Relaxed structures: Pb5SnSe6

Sheets with different numbers of (001) layers were taken from layered Pb5SnSe6, stacked as in the bulk. Indices refer to the conventional cell of the ordered crystal (Amm2). Each sheet stands free in vacuum, and its atoms and in-plane lattice relaxed.

Pb5SnSe6 (Amm2), relaxed in r2SCAN+rVV10 (VASP):
{"group": "Amm2", "cell": {"a": 13.204, "b": 4.276, "c": 11.99}, "sites": [["Pb", "2a", 0, 0, 0.3724], ["Pb", "4c", 0.1688, 0, 0.6297], ["Pb", "4c", 0.3356, 0, 0.3743], ["Se", "2a", 0, 0, 0.1373], ["Se", "2b", 0.5, 0, 0.8512], ["Se", "4c", 0.1678, 0, 0.8637], ["Se", "4c", 0.3384, 0, 0.138], ["Sn", "2b", 0.5, 0, 0.6279]]}

Pb5SnSe6 (Amm2), relaxed in rev-vdW-DF2 (VASP):
{"group": "Amm2", "cell": {"a": 13.313, "b": 4.279, "c": 11.959}, "sites": [["Pb", "2a", 0, 0, 0.3721], ["Pb", "4c", 0.1687, 0, 0.6296], ["Pb", "4c", 0.3352, 0, 0.374], ["Se", "2a", 0, 0, 0.1338], ["Se", "2b", 0.5, 0, 0.8555], ["Se", "4c", 0.1676, 0, 0.867], ["Se", "4c", 0.338, 0, 0.1347], ["Sn", "2b", 0.5, 0, 0.6282]]}

A sheet of Pb5SnSe6 (Amm2), 1 layer, relaxed in r2SCAN+rVV10 (VASP):
12
Lattice="4.3502 0 0 0 13.0418 0 0 0 15.9394" pbc="T T F"
Pb 2.175 2.2 6.548
Pb 2.175 10.841 6.548
Se 0 0 6.566
Se 0 4.397 6.6
Sn 2.175 6.521 6.553
Se 0 8.645 6.6
Se 2.175 6.521 9.249
Se 2.175 2.176 9.346
Se 2.175 10.866 9.346
Pb 0 0 9.36
Pb 0 4.342 9.381
Pb 0 8.7 9.381

A sheet of Pb5SnSe6 (Amm2), 1 layer, relaxed in rev-vdW-DF2 (VASP):
12
Lattice="4.365 0 0 0 13.0766 0 0 0 15.9394" pbc="T T F"
Se 0 0 6.516
Se 0 4.406 6.549
Se 0 8.671 6.549
Pb 2.182 2.204 6.563
Sn 2.182 6.538 6.576
Pb 2.182 10.872 6.563
Pb 0 0 9.341
Se 2.182 6.538 9.311
Se 2.182 2.18 9.393
Pb 0 4.353 9.364
Pb 0 8.724 9.364
Se 2.182 10.896 9.393

A sheet of Pb5SnSe6 (Amm2), 2 layers, relaxed in r2SCAN+rVV10 (VASP):
24
Lattice="4.3133 0 0 0 13.1225 0 0 0 21.919" pbc="T T F"
Pb 2.157 2.222 6.54
Sn 2.157 6.561 6.488
Pb 2.157 10.9 6.54
Se 0 0 6.573
Se 0 4.428 6.608
Se 0 8.695 6.608
Se 2.157 6.561 9.186
Se 2.157 2.198 9.343
Se 2.157 10.924 9.343
Pb 0 0 9.371
Pb 0 4.411 9.412
Pb 0 8.712 9.412
Pb 0 2.206 12.486
Sn 0 6.561 12.532
Pb 0 10.916 12.486
Se 2.157 0 12.595
Se 2.157 4.435 12.598
Se 2.157 8.688 12.598
Se 0 6.561 15.224
Se 0 2.192 15.308
Se 0 10.931 15.308
Pb 2.157 0 15.386
Pb 2.157 4.358 15.385
Pb 2.157 8.764 15.385

A sheet of Pb5SnSe6 (Amm2), 2 layers, relaxed in rev-vdW-DF2 (VASP):
24
Lattice="4.3212 0 0 0 13.1944 0 0 0 21.919" pbc="T T F"
Se 0 0 6.531
Sn 2.161 6.597 6.521
Pb 2.161 2.231 6.553
Se 0 4.448 6.57
Se 0 8.747 6.57
Pb 2.161 10.963 6.553
Se 2.161 6.597 9.257
Pb 0 0 9.364
Se 2.161 2.208 9.388
Pb 0 4.427 9.407
Pb 0 8.767 9.407
Se 2.161 10.986 9.388
Se 2.161 0 12.545
Pb 0 2.218 12.494
Se 2.161 4.454 12.543
Sn 0 6.597 12.533
Se 2.161 8.74 12.543
Pb 0 10.976 12.494
Se 0 2.203 15.346
Se 0 6.597 15.265
Se 0 10.992 15.346
Pb 2.161 0 15.369
Pb 2.161 4.384 15.364
Pb 2.161 8.81 15.364
